Relaxed structures: NiSi

Biaxial strain was applied to NiSi in the (010) plane. Positive strain is tensile. The atoms and the rest of the lattice relaxed, so that the only stress is the imposed one.

NiSi (Pnma), -1% biaxial strain in the (010) plane, relaxed in PBEsol (VASP):
{"group": "Pnma", "cell": {"a": 5.031, "b": 3.416, "c": 5.451}, "sites": [["Ni", "4c", 0.0108, 0.25, 0.8135], ["Si", "4c", 0.1776, 0.25, 0.4084]]}

NiSi (Pnma), -2% biaxial strain in the (010) plane, relaxed in PBEsol (VASP):
{"group": "Pnma", "cell": {"a": 4.98, "b": 3.456, "c": 5.396}, "sites": [["Ni", "4c", 0.012, 0.25, 0.8143], ["Si", "4c", 0.1762, 0.25, 0.4049]]}

NiSi (Pnma), -3% biaxial strain in the (010) plane, relaxed in PBEsol (VASP):
{"group": "Pnma", "cell": {"a": 4.929, "b": 3.498, "c": 5.341}, "sites": [["Ni", "4c", 0.0134, 0.25, 0.8149], ["Si", "4c", 0.1749, 0.25, 0.4009]]}

NiSi (Pnma), -3% biaxial strain in the (010) plane, other dimensions held, relaxed in PBEsol (VASP):
{"group": "Pnma", "cell": {"a": 4.929, "b": 3.376, "c": 5.341}, "sites": [["Ni", "4c", 0.0132, 0.25, 0.8161], ["Si", "4c", 0.1745, 0.25, 0.406]]}
